Relaxed structures: InGaN2

Films of InGaN2 with (11-20) faces were cut to different thicknesses. Each has the bulk's composition, and bare surfaces. Indices refer to the conventional cell of the ordered crystal (R-3m). The in-plane lattice was held at the bulk's, and all atoms relaxed.

The (11-20) surface of InGaN2 (R-3m), 4.7 Å film, relaxed in r2SCAN (VASP):
12
Lattice="5.4689 0 0 -1.8064 5.1355 0 0 0 16.1381" pbc="T T F"
In 2.734 0 6.378
N 0.758 1.286 6.612
N 2.905 3.849 6.612
Ga -0.903 2.568 6.681
Ga 0 0 8.069
N 3.743 1.261 8.069
In 1.831 2.568 8.069
N -0.081 3.875 8.069
N 0.758 1.286 9.526
Ga -0.903 2.568 9.457
N 2.905 3.849 9.526
In 2.734 0 9.761

The (11-20) surface of InGaN2 (R-3m), 6.3 Å film, relaxed in r2SCAN (VASP):
16
Lattice="5.4689 0 0 -1.8064 5.1355 0 0 0 17.7071" pbc="T T F"
In 2.734 0 6.317
N 0.779 1.391 6.519
N 2.883 3.745 6.519
Ga -0.903 2.568 6.795
Ga 0 0 7.591
N 3.755 1.144 7.899
N -0.093 3.992 7.899
In 1.831 2.568 8.028
In 2.734 0 9.679
N 0.81 1.424 9.809
N 2.852 3.711 9.809
Ga -0.903 2.568 10.116
Ga 0 0 10.912
N 3.787 1.177 11.188
N -0.124 3.958 11.188
In 1.831 2.568 11.39

The (11-20) surface of InGaN2 (R-3m), 7.8 Å film, relaxed in r2SCAN (VASP):
20
Lattice="5.4689 0 0 -1.8064 5.1355 0 0 0 19.2762" pbc="T T F"
In 2.734 0 6.363
N 0.759 1.293 6.599
N 2.903 3.842 6.599
Ga -0.903 2.568 6.727
Ga 0 0 7.964
N 3.745 1.257 8.02
In 1.831 2.568 8
N -0.082 3.879 8.02
In 2.734 0 9.638
N 0.771 1.287 9.638
Ga -0.903 2.568 9.638
N 2.892 3.848 9.638
Ga 0 0 11.313
N 3.745 1.257 11.256
In 1.831 2.568 11.276
N -0.082 3.879 11.256
Ga -0.903 2.568 12.549
N 0.759 1.293 12.678
N 2.903 3.842 12.678
In 2.734 0 12.913

The (11-20) surface of InGaN2 (R-3m), 9.4 Å film, relaxed in r2SCAN (VASP):
24
Lattice="5.4689 0 0 -1.8064 5.1355 0 0 0 20.8452" pbc="T T F"
In 2.734 0 6.208
N 0.772 1.394 6.437
N 2.891 3.742 6.437
Ga -0.903 2.568 6.709
Ga 0 0 7.515
N 3.75 1.134 7.809
N -0.088 4.001 7.809
In 1.831 2.568 7.948
In 2.734 0 9.517
N 0.774 1.457 9.702
N 2.888 3.678 9.702
Ga -0.903 2.568 10.018
Ga 0 0 10.827
N 3.792 1.11 11.143
N -0.129 4.025 11.143
In 1.831 2.568 11.328
In 2.734 0 12.897
N 0.815 1.434 13.036
N 2.847 3.702 13.036
Ga -0.903 2.568 13.33
Ga 0 0 14.136
N 3.794 1.174 14.409
N -0.131 3.962 14.409
In 1.831 2.568 14.637
